Relaxed structures: CoSi

One point defect at a time was put into CoSi: Si vacancy; B interstitial. The perfect cell has 32 atoms. Its lattice was held, and the atoms relaxed.

A neutral Si vacancy in CoSi (P213), 32-atom cell, spin-polarized, relaxed in r2SCAN (doubtful: the result may have an error that comes from the set-up or the analysis):
{"group": "R3", "cell": {"a": 12.397, "c": 7.591}, "sites": [["Co", "3a", 0, 0, 0.3945], ["Co", "9b", 0.046, 0.6996, 0.2018], ["Co", "9b", 0.0478, 0.2047, 0.2072], ["Co", "9b", 0.132, 0.0129, 0.8666], ["Co", "9b", 0.1562, 0.4544, 0.2004], ["Co", "9b", 0.1641, 0.3342, 0.7259], ["Si", "9b", 0.0214, 0.8851, 0.6356], ["Si", "9b", 0.0215, 0.3865, 0.6371], ["Si", "9b", 0.0307, 0.8162, 0.9751], ["Si", "9b", 0.1647, 0.8312, 0.4257], ["Si", "9b", 0.1904, 0.716, 0.962]]}

A neutral Si vacancy in CoSi (P213), 32-atom cell, spin-polarized, relaxed in r2SCAN+rVV10 (doubtful: the result may have an error that comes from the set-up or the analysis):
{"group": "R3", "cell": {"a": 12.374, "c": 7.578}, "sites": [["Co", "3a", 0, 0, 0.3944], ["Co", "9b", 0.0461, 0.6995, 0.2016], ["Co", "9b", 0.0477, 0.2043, 0.207], ["Co", "9b", 0.132, 0.0131, 0.8668], ["Co", "9b", 0.156, 0.4543, 0.2003], ["Co", "9b", 0.1641, 0.3341, 0.7261], ["Si", "9b", 0.0213, 0.8851, 0.6356], ["Si", "9b", 0.0214, 0.3864, 0.6371], ["Si", "9b", 0.0308, 0.8162, 0.9751], ["Si", "9b", 0.1648, 0.8313, 0.4257], ["Si", "9b", 0.1903, 0.7159, 0.962]]}

A neutral B interstitial in CoSi (P213), 32-atom cell, relaxed in r2SCAN+rVV10:
{"group": "R3", "cell": {"a": 12.374, "c": 7.578}, "sites": [["B", "3a", 0, 0, 0.451], ["Co", "3a", 0, 0, 0.1776], ["Co", "9b", 0.0441, 0.7024, 0.9502], ["Co", "9b", 0.0498, 0.1995, 0.9531], ["Co", "9b", 0.1312, 0.0176, 0.6157], ["Co", "9b", 0.1487, 0.4499, 0.9521], ["Co", "9b", 0.1681, 0.3397, 0.4832], ["Si", "3a", 0, 0, 0.8551], ["Si", "9b", 0.0196, 0.3859, 0.388], ["Si", "9b", 0.0252, 0.8639, 0.3778], ["Si", "9b", 0.0353, 0.8157, 0.7207], ["Si", "9b", 0.1665, 0.3354, 0.1763], ["Si", "9b", 0.1901, 0.7194, 0.7219]]}
